Relaxed structures: Y5HfP6

In Y5HfP6, one P atom in 18 (site 1 of 2) was replaced by S or As. All runs used one cell of 36 atoms, in which the atoms and the lattice relaxed.

S substituting for P (site 1 of 2) in Y5HfP6 (C2/m), 1 in 18, relaxed in r2SCAN:
36
Lattice="1.1299 -5.9204 6.4492 1.1299 5.9204 6.4492 -9.1407 0 6.4638" pbc="T T T"
P -2.361 0 1.668
Hf -4.573 0 3.234
P -3.466 -1.901 4.795
P -6.77 0 4.806
S 0.06 0 4.81
P -3.466 1.901 4.795
Y -2.296 -3.918 6.456
Y -9.137 0 6.464
Y -2.341 0 6.488
Y -2.296 3.918 6.456
P -7.962 -1.898 8.135
P -1.113 -1.902 8.111
P -4.659 0 8.106
P -7.962 1.898 8.135
P -1.113 1.902 8.111
Hf -6.778 0 9.623
Y -0.03 -3.943 9.671
Y -3.439 -1.971 9.687
Hf -0.022 0 9.675
Y -3.439 1.971 9.687
Y -0.03 3.943 9.671
P -5.778 -1.896 11.24
P 1.081 -1.914 11.237
P -5.778 1.896 11.24
P 1.081 1.914 11.237
P -2.214 0 11.25
Y -4.59 -3.908 12.902
Y -8.006 -2.021 12.927
Y -4.586 0 12.905
Y -8.006 2.021 12.927
Y -4.59 3.908 12.902
P -3.408 -1.903 14.571
P -6.968 0 14.554
P -3.408 1.903 14.571
Y -5.732 -1.965 16.134
Y -5.732 1.965 16.134

S substituting for P (site 1 of 2) in Y5HfP6 (C2/m), 1 in 18, relaxed in PBEsol:
36
Lattice="1.1158 -5.847 6.3697 1.1158 5.847 6.3697 -9.0232 0 6.3835" pbc="T T T"
Hf -4.513 0 3.195
P -3.421 -1.882 4.737
S 0.064 0 4.75
P -3.421 1.882 4.737
P -6.688 0 4.753
Y -2.266 -3.864 6.376
Y 1.118 -1.995 6.379
Y -9.02 0 6.384
Y -2.302 0 6.402
Y 1.118 1.995 6.379
Y -2.266 3.864 6.376
P -7.862 -1.88 8.032
P -1.1 -1.883 8.011
P -4.594 0 8
P -7.862 1.88 8.032
P -1.1 1.883 8.011
Hf -6.707 0 9.515
Y -0.025 -3.9 9.554
Y -3.395 -1.943 9.565
Hf -0.021 0 9.555
Y -3.395 1.943 9.565
Y -0.025 3.9 9.554
P -5.7 -1.878 11.103
P 1.069 -1.892 11.099
P -2.19 0 11.117
P -5.7 1.878 11.103
P 1.069 1.892 11.099
Y -4.53 -3.857 12.745
Y -4.527 0 12.746
Y -4.53 3.857 12.745
P -3.365 -1.884 14.39
P -6.872 0 14.371
P -0.096 0 14.38
P -3.365 1.884 14.39
Y -5.658 -1.939 15.935
Y -5.658 1.939 15.935

As substituting for P (site 1 of 2) in Y5HfP6 (C2/m), 1 in 18, relaxed in r2SCAN:
36
Lattice="1.1381 -5.9383 6.4658 1.1381 5.9383 6.4658 -9.1578 0 6.4719" pbc="T T T"
Y 0 0 -0.001
P -3.482 -1.909 4.798
P -6.78 0 4.811
As 0.074 0 4.817
P -3.482 1.909 4.798
Y -2.296 -3.93 6.465
Y -2.322 0 6.479
Y -2.296 3.93 6.465
P -7.967 -1.903 8.143
P -1.115 -1.902 8.132
P -4.667 0 8.126
P -7.967 1.903 8.143
P -1.115 1.902 8.132
Y -0.026 -3.945 9.684
Y -3.441 -1.973 9.703
Hf -6.834 0 9.683
Hf -0.008 0 9.704
Y -3.441 1.973 9.703
Y -0.026 3.945 9.684
P -5.769 -1.909 11.268
P 1.092 -1.906 11.264
P -2.212 0 11.274
P -5.769 1.909 11.268
P 1.092 1.906 11.264
Y -4.588 -3.926 12.932
Y -4.586 0 12.936
Y -4.588 3.926 12.932
Y -8.005 -2.034 12.96
Y -8.005 2.034 12.96
P -3.403 -1.907 14.603
P -6.963 0 14.6
P -0.103 0 14.59
P -3.403 1.907 14.603
Y -5.732 -1.97 16.171
Hf -2.306 0 16.164
Y -5.732 1.97 16.171

As substituting for P (site 1 of 2) in Y5HfP6 (C2/m), 1 in 18, relaxed in PBEsol:
36
Lattice="1.1232 -5.8631 6.3844 1.1232 5.8631 6.3844 -9.0402 0 6.3906" pbc="T T T"
Y 0 0 0
P -6.698 0 4.757
As 0.069 0 4.762
Y -2.267 -3.875 6.384
Y -2.296 0 6.397
Y -2.267 3.875 6.384
P -7.867 -1.882 8.042
P -1.103 -1.881 8.027
P -4.602 0 8.017
P -7.867 1.882 8.042
P -1.103 1.881 8.027
Y -0.027 -3.895 9.56
Y -3.397 -1.946 9.581
Hf -6.744 0 9.562
Hf -0.008 0 9.581
Y -3.397 1.946 9.581
Y -0.027 3.895 9.56
P -2.312 -3.974 11.122
P -5.693 -1.889 11.128
P 1.08 -1.887 11.123
P -2.188 0 11.138
P -5.693 1.889 11.128
P 1.08 1.887 11.123
P -2.312 3.974 11.122
Y -4.529 -3.871 12.77
Y -7.902 -2.015 12.798
Y -4.528 0 12.774
Y -7.902 2.015 12.798
Y -4.529 3.871 12.77
P -3.362 -1.888 14.418
P -6.869 0 14.41
P -0.097 0 14.401
P -3.362 1.888 14.418
Y -5.659 -1.944 15.968
Hf -2.277 0 15.961
Y -5.659 1.944 15.968
